Relaxed structures: CrW3C2N2

In CrW3C2N2, every Cr atom was replaced by Ti, V or Ru. Each began in the structure of CrW3C2N2, and the atoms and the lattice relaxed within its symmetry.

TiW3C2N2 (P3m1), spin-polarized, relaxed in r2SCAN:
{"group": "P3m1", "cell": {"a": 2.888, "c": 11.347}, "sites": [["C", "1b", "1/3", "2/3", 0.1242], ["C", "1c", "2/3", "1/3", 0.8703], ["N", "1b", "1/3", "2/3", 0.3758], ["N", "1c", "2/3", "1/3", 0.6283], ["Ti", "1a", 0, 0, 0.2503], ["W", "1a", 0, 0, 0.0031], ["W", "1a", 0, 0, 0.4971], ["W", "1a", 0, 0, 0.751]]}

TiW3C2N2 (P3m1), spin-polarized, relaxed in PBEsol:
{"group": "P3m1", "cell": {"a": 2.872, "c": 11.304}, "sites": [["C", "1b", "1/3", "2/3", 0.1249], ["C", "1c", "2/3", "1/3", 0.8705], ["N", "1b", "1/3", "2/3", 0.3755], ["N", "1c", "2/3", "1/3", 0.6274], ["Ti", "1a", 0, 0, 0.2511], ["W", "1a", 0, 0, 0.0031], ["W", "1a", 0, 0, 0.4971], ["W", "1a", 0, 0, 0.7504]]}

TiW3C2N2 (P3m1), spin-polarized, relaxed in HSE06:
{"group": "P3m1", "cell": {"a": 2.874, "c": 11.301}, "sites": [["C", "1b", "1/3", "2/3", 0.1246], ["C", "1c", "2/3", "1/3", 0.8699], ["N", "1b", "1/3", "2/3", 0.3756], ["N", "1c", "2/3", "1/3", 0.6284], ["Ti", "1a", 0, 0, 0.2503], ["W", "1a", 0, 0, 0.0032], ["W", "1a", 0, 0, 0.4971], ["W", "1a", 0, 0, 0.7507]]}

VW3C2N2 (P3m1), relaxed in PBEsol:
{"group": "P3m1", "cell": {"a": 2.841, "c": 11.208}, "sites": [["C", "1b", "1/3", "2/3", 0.1336], ["C", "1c", "2/3", "1/3", 0.8726], ["N", "1b", "1/3", "2/3", 0.3683], ["N", "1c", "2/3", "1/3", 0.6255], ["V", "1a", 0, 0, 0.2505], ["W", "1a", 0, 0, 0.0058], ["W", "1a", 0, 0, 0.4936], ["W", "1a", 0, 0, 0.7502]]}

VW3C2N2 (P3m1), relaxed in HSE06:
{"group": "P3m1", "cell": {"a": 2.84, "c": 11.197}, "sites": [["C", "1b", "1/3", "2/3", 0.1341], ["C", "1c", "2/3", "1/3", 0.8721], ["N", "1b", "1/3", "2/3", 0.3685], ["N", "1c", "2/3", "1/3", 0.6262], ["V", "1a", 0, 0, 0.2497], ["W", "1a", 0, 0, 0.0059], ["W", "1a", 0, 0, 0.4933], ["W", "1a", 0, 0, 0.7502]]}

RuW3C2N2 (P3m1), unstable to distortion according to a learned potential, relaxed in PBEsol:
{"group": "P3m1", "cell": {"a": 2.871, "c": 11.428}, "sites": [["C", "1b", "1/3", "2/3", 0.1294], ["C", "1c", "2/3", "1/3", 0.8712], ["N", "1b", "1/3", "2/3", 0.3914], ["N", "1c", "2/3", "1/3", 0.6307], ["Ru", "1a", 0, 0, 0.2347], ["W", "1a", 0, 0, 0.4966], ["W", "1a", 0, 0, 0.749], ["W", "1a", 0, 0, 0.9969]]}

RuW3C2N2 (P3m1), unstable to distortion according to a learned potential, relaxed in HSE06:
{"group": "P3m1", "cell": {"a": 2.873, "c": 11.466}, "sites": [["C", "1b", "1/3", "2/3", 0.13], ["C", "1c", "2/3", "1/3", 0.8701], ["N", "1b", "1/3", "2/3", 0.3951], ["N", "1c", "2/3", "1/3", 0.6314], ["Ru", "1a", 0, 0, 0.2317], ["W", "1a", 0, 0, 0.4968], ["W", "1a", 0, 0, 0.749], ["W", "1a", 0, 0, 0.9959]]}

TiW3C2N2 (P3m1), held on the lattice of CrW3C2N2, spin-polarized, relaxed in r2SCAN:
{"group": "P3m1", "cell": {"a": 2.834, "c": 11.22}, "sites": [["C", "1b", "1/3", "2/3", 0.1256], ["C", "1c", "2/3", "1/3", 0.8708], ["N", "1b", "1/3", "2/3", 0.3743], ["N", "1c", "2/3", "1/3", 0.6276], ["Ti", "1a", 0, 0, 0.2507], ["W", "1a", 0, 0, 0.0034], ["W", "1a", 0, 0, 0.4968], ["W", "1a", 0, 0, 0.7508]]}

TiW3C2N2 (P3m1), held on the lattice of CrW3C2N2, spin-polarized, relaxed in PBEsol:
{"group": "P3m1", "cell": {"a": 2.823, "c": 11.163}, "sites": [["C", "1b", "1/3", "2/3", 0.1264], ["C", "1c", "2/3", "1/3", 0.8711], ["N", "1b", "1/3", "2/3", 0.374], ["N", "1c", "2/3", "1/3", 0.6267], ["Ti", "1a", 0, 0, 0.2514], ["W", "1a", 0, 0, 0.0035], ["W", "1a", 0, 0, 0.4967], ["W", "1a", 0, 0, 0.7502]]}

TiW3C2N2 (P3m1), held on the lattice of CrW3C2N2, spin-polarized, relaxed in HSE06:
{"group": "P3m1", "cell": {"a": 2.816, "c": 11.167}, "sites": [["C", "1b", "1/3", "2/3", 0.1261], ["C", "1c", "2/3", "1/3", 0.8706], ["N", "1b", "1/3", "2/3", 0.374], ["N", "1c", "2/3", "1/3", 0.6277], ["Ti", "1a", 0, 0, 0.2507], ["W", "1a", 0, 0, 0.0036], ["W", "1a", 0, 0, 0.4968], ["W", "1a", 0, 0, 0.7505]]}
